Crystal record: TiTaMoCo9 (P4mm)

The starting structure is that of TaCo3 (Pm-3m), with 1/3 of the Ta replaced by Mo and 1/3 of the Ta replaced by Ti in one ordered arrangement.

The geometry is from PBEsol (VASP, 450 eV cutoff) under symmetry constraints. Values from the machine-learned potential MACE-MPA-0 follow a separate relaxation.

Computing times, on virtual CPUs of a shared server
Method | k-points | One run
PBEsol (VASP) | 10×10×3 | 1.8 min on 6 CPUs
MACE-MPA-0 | n/a | under 1 s on 1 CPU
One run is the wall time to compute the 12-atom cell from scratch, at fixed geometry with those k-points, plus any analysis of its bands, orbitals and charges, which differs between methods.

The density of states is a broadened average over interpolated bands, and can be 20% or more from the value at the Fermi level itself. The properties listed below are for a state with no moment on Co.

The crystal is tetragonal (P4mm). Its primitive cell in POSCAR format:
TiTaMoCo9
1.0
3.5515 0 0
0 3.5515 0
0 0 10.6366
Ti Co Mo Ta
1 9 1 1
Direct
0 0 0.333
0 0.5 0.1704
0.5 0.5 0.9989
0.5 0 0.1704
0 0.5 0.5019
0.5 0.5 0.3353
0.5 0 0.5019
0 0.5 0.8281
0.5 0.5 0.6657
0.5 0 0.8281
0 0 0.6634
0 0 0.0027

At 0 K, MACE-MPA-0 finds no imaginary vibration in a supercell of 48 atoms.

Method | Formation energy (eV/atom) | Volume per atom (Å³) | Bulk modulus (GPa) | Density of states within 0.4 eV of E_F (states/eV per atom)
PBEsol | −0.224 | 11.18 | n/a | 1.05
MACE-MPA-0 | −0.176 | 11.86 | 215 | n/a

It has no band gap in PBEsol, and the states at the Fermi level are mainly Co d.